Relaxed structures: TiTaNbRu3

In TiTaNbRu3, one Ta atom in 4 was replaced by Sc, Mn or Zr. All runs used one cell of 24 atoms, in which the atoms and the lattice relaxed.

TiTaNbRu3 (P4mm), relaxed in r2SCAN+rVV10:
{"group": "P4mm", "cell": {"a": 3.06, "c": 9.753}, "sites": [["Nb", "1b", 0.5, 0.5, 0.6612], ["Ru", "1a", 0, 0, 0.1705], ["Ru", "1a", 0, 0, 0.4807], ["Ru", "1a", 0, 0, 0.8484], ["Ta", "1b", 0.5, 0.5, 0.0055], ["Ti", "1b", 0.5, 0.5, 0.3337]]}

TiTaNbRu3 (P4mm), relaxed in HSE06:
{"group": "P4mm", "cell": {"a": 3.057, "c": 9.768}, "sites": [["Nb", "1a", 0, 0, 0.6617], ["Ru", "1b", 0.5, 0.5, 0.1692], ["Ru", "1b", 0.5, 0.5, 0.4774], ["Ru", "1b", 0.5, 0.5, 0.852], ["Ta", "1a", 0, 0, 0.0054], ["Ti", "1a", 0, 0, 0.3342]]}

Sc substituting for Ta in TiTaNbRu3 (P4mm), 1 in 4, relaxed in r2SCAN:
{"group": "I4mm", "cell": {"a": 6.193, "c": 19.166}, "sites": [["Nb", "2a", 0, 0, 0.1682], ["Nb", "2a", 0, 0, 0.669], ["Nb", "4b", 0, 0.5, 0.1691], ["Ru", "8c", 0.2479, 0.2479, 0.9144], ["Ru", "8c", 0.2489, 0.2489, 0.0787], ["Ru", "8c", 0.2499, 0.2499, 0.7569], ["Sc", "2a", 0, 0, 0.4975], ["Ta", "2a", 0, 0, 0.9982], ["Ta", "4b", 0, 0.5, 0.4979], ["Ti", "2a", 0, 0, 0.3327], ["Ti", "2a", 0, 0, 0.8338], ["Ti", "4b", 0, 0.5, 0.3332]]}

Sc substituting for Ta in TiTaNbRu3 (P4mm), 1 in 4, relaxed in PBEsol:
{"group": "I4mm", "cell": {"a": 6.152, "c": 19.061}, "sites": [["Nb", "2a", 0, 0, 0.1682], ["Nb", "2a", 0, 0, 0.6691], ["Nb", "4b", 0, 0.5, 0.1692], ["Ru", "8c", 0.2483, 0.2483, 0.914], ["Ru", "8c", 0.2494, 0.2494, 0.0794], ["Ru", "8c", 0.25, 0.25, 0.7566], ["Sc", "2a", 0, 0, 0.4975], ["Ta", "2a", 0, 0, 0.9981], ["Ta", "4b", 0, 0.5, 0.4978], ["Ti", "2a", 0, 0, 0.3327], ["Ti", "2a", 0, 0, 0.8339], ["Ti", "4b", 0, 0.5, 0.3332]]}

Sc substituting for Ta in TiTaNbRu3 (P4mm), 1 in 4, relaxed in r2SCAN+rVV10:
{"group": "I4mm", "cell": {"a": 6.177, "c": 19.109}, "sites": [["Nb", "2a", 0, 0, 0.1682], ["Nb", "2a", 0, 0, 0.669], ["Nb", "4b", 0, 0.5, 0.1691], ["Ru", "8c", 0.2481, 0.2481, 0.9144], ["Ru", "8c", 0.249, 0.249, 0.0789], ["Ru", "8c", 0.2499, 0.2499, 0.7568], ["Sc", "2a", 0, 0, 0.4975], ["Ta", "2a", 0, 0, 0.9982], ["Ta", "4b", 0, 0.5, 0.4979], ["Ti", "2a", 0, 0, 0.3327], ["Ti", "2a", 0, 0, 0.8338], ["Ti", "4b", 0, 0.5, 0.3332]]}

Mn substituting for Ta in TiTaNbRu3 (P4mm), 1 in 4, spin-polarized, relaxed in r2SCAN:
{"group": "I4mm", "cell": {"a": 6.182, "c": 19.013}, "sites": [["Mn", "2a", 0, 0, 0.497], ["Nb", "2a", 0, 0, 0.1687], ["Nb", "2a", 0, 0, 0.6672], ["Nb", "4b", 0, 0.5, 0.1688], ["Ru", "8c", 0.2483, 0.2483, 0.9146], ["Ru", "8c", 0.2497, 0.2497, 0.0795], ["Ru", "8c", 0.2499, 0.2499, 0.7558], ["Ta", "2a", 0, 0, 0.9984], ["Ta", "4b", 0, 0.5, 0.4979], ["Ti", "2a", 0, 0, 0.3357], ["Ti", "2a", 0, 0, 0.8333], ["Ti", "4b", 0, 0.5, 0.3334]]}

Mn substituting for Ta in TiTaNbRu3 (P4mm), 1 in 4, spin-polarized, relaxed in PBEsol:
{"group": "I4mm", "cell": {"a": 6.131, "c": 18.946}, "sites": [["Mn", "2a", 0, 0, 0.4966], ["Nb", "2a", 0, 0, 0.1689], ["Nb", "2a", 0, 0, 0.6677], ["Nb", "4b", 0, 0.5, 0.1688], ["Ru", "8c", 0.2492, 0.2492, 0.9143], ["Ru", "8c", 0.2493, 0.2493, 0.5794], ["Ru", "8c", 0.25, 0.25, 0.2561], ["Ta", "2a", 0, 0, 0.9984], ["Ta", "4b", 0, 0.5, 0.4977], ["Ti", "2a", 0, 0, 0.3359], ["Ti", "2a", 0, 0, 0.8334], ["Ti", "4b", 0, 0.5, 0.3335]]}

Mn substituting for Ta in TiTaNbRu3 (P4mm), 1 in 4, spin-polarized, relaxed in r2SCAN+rVV10:
{"group": "I4mm", "cell": {"a": 6.165, "c": 18.962}, "sites": [["Mn", "2a", 0, 0, 0.4969], ["Nb", "2a", 0, 0, 0.1687], ["Nb", "2a", 0, 0, 0.6673], ["Nb", "4b", 0, 0.5, 0.1688], ["Ru", "8c", 0.2484, 0.2484, 0.9146], ["Ru", "8c", 0.2499, 0.2499, 0.0795], ["Ru", "8c", 0.25, 0.25, 0.7558], ["Ta", "2a", 0, 0, 0.9985], ["Ta", "4b", 0, 0.5, 0.4979], ["Ti", "2a", 0, 0, 0.3357], ["Ti", "2a", 0, 0, 0.8333], ["Ti", "4b", 0, 0.5, 0.3334]]}

Zr substituting for Ta in TiTaNbRu3 (P4mm), 1 in 4, relaxed in r2SCAN:
{"group": "I4mm", "cell": {"a": 6.185, "c": 19.364}, "sites": [["Nb", "2a", 0, 0, 0.169], ["Nb", "2a", 0, 0, 0.6697], ["Nb", "4b", 0, 0.5, 0.1696], ["Ru", "8c", 0.247, 0.247, 0.0784], ["Ru", "8c", 0.2476, 0.2476, 0.9139], ["Ru", "8c", 0.2499, 0.2499, 0.2577], ["Ta", "2a", 0, 0, 0.9974], ["Ta", "4b", 0, 0.5, 0.4978], ["Ti", "2a", 0, 0, 0.3321], ["Ti", "2a", 0, 0, 0.8334], ["Ti", "4b", 0, 0.5, 0.333], ["Zr", "2a", 0, 0, 0.4977]]}

Zr substituting for Ta in TiTaNbRu3 (P4mm), 1 in 4, relaxed in PBEsol:
{"group": "I4mm", "cell": {"a": 6.142, "c": 19.261}, "sites": [["Nb", "2a", 0, 0, 0.1691], ["Nb", "2a", 0, 0, 0.6697], ["Nb", "4b", 0, 0.5, 0.1697], ["Ru", "8c", 0.2471, 0.2471, 0.0795], ["Ru", "8c", 0.2479, 0.2479, 0.9132], ["Ru", "8c", 0.2499, 0.2499, 0.2572], ["Ta", "2a", 0, 0, 0.9973], ["Ta", "4b", 0, 0.5, 0.4977], ["Ti", "2a", 0, 0, 0.3322], ["Ti", "2a", 0, 0, 0.8334], ["Ti", "4b", 0, 0.5, 0.3329], ["Zr", "2a", 0, 0, 0.4978]]}

Zr substituting for Ta in TiTaNbRu3 (P4mm), 1 in 4, relaxed in r2SCAN+rVV10:
{"group": "I4mm", "cell": {"a": 6.17, "c": 19.301}, "sites": [["Nb", "2a", 0, 0, 0.1689], ["Nb", "2a", 0, 0, 0.6696], ["Nb", "4b", 0, 0.5, 0.1695], ["Ru", "8c", 0.2471, 0.2471, 0.0786], ["Ru", "8c", 0.2477, 0.2477, 0.9138], ["Ru", "8c", 0.2499, 0.2499, 0.2576], ["Ta", "2a", 0, 0, 0.9974], ["Ta", "4b", 0, 0.5, 0.4978], ["Ti", "2a", 0, 0, 0.3322], ["Ti", "2a", 0, 0, 0.8334], ["Ti", "4b", 0, 0.5, 0.333], ["Zr", "2a", 0, 0, 0.4977]]}

Zr substituting for Ta in TiTaNbRu3 (P4mm), 1 in 4, relaxed in HSE06:
{"group": "I4mm", "cell": {"a": 6.165, "c": 19.298}, "sites": [["Nb", "2a", 0, 0, 0.1688], ["Nb", "2a", 0, 0, 0.6693], ["Nb", "4b", 0, 0.5, 0.1692], ["Ru", "8c", 0.2473, 0.2473, 0.077], ["Ru", "8c", 0.2476, 0.2476, 0.9144], ["Ru", "8c", 0.25, 0.25, 0.2591], ["Ta", "2a", 0, 0, 0.9977], ["Ta", "4b", 0, 0.5, 0.498], ["Ti", "2a", 0, 0, 0.3319], ["Ti", "2a", 0, 0, 0.8331], ["Ti", "4b", 0, 0.5, 0.3327], ["Zr", "2a", 0, 0, 0.4976]]}
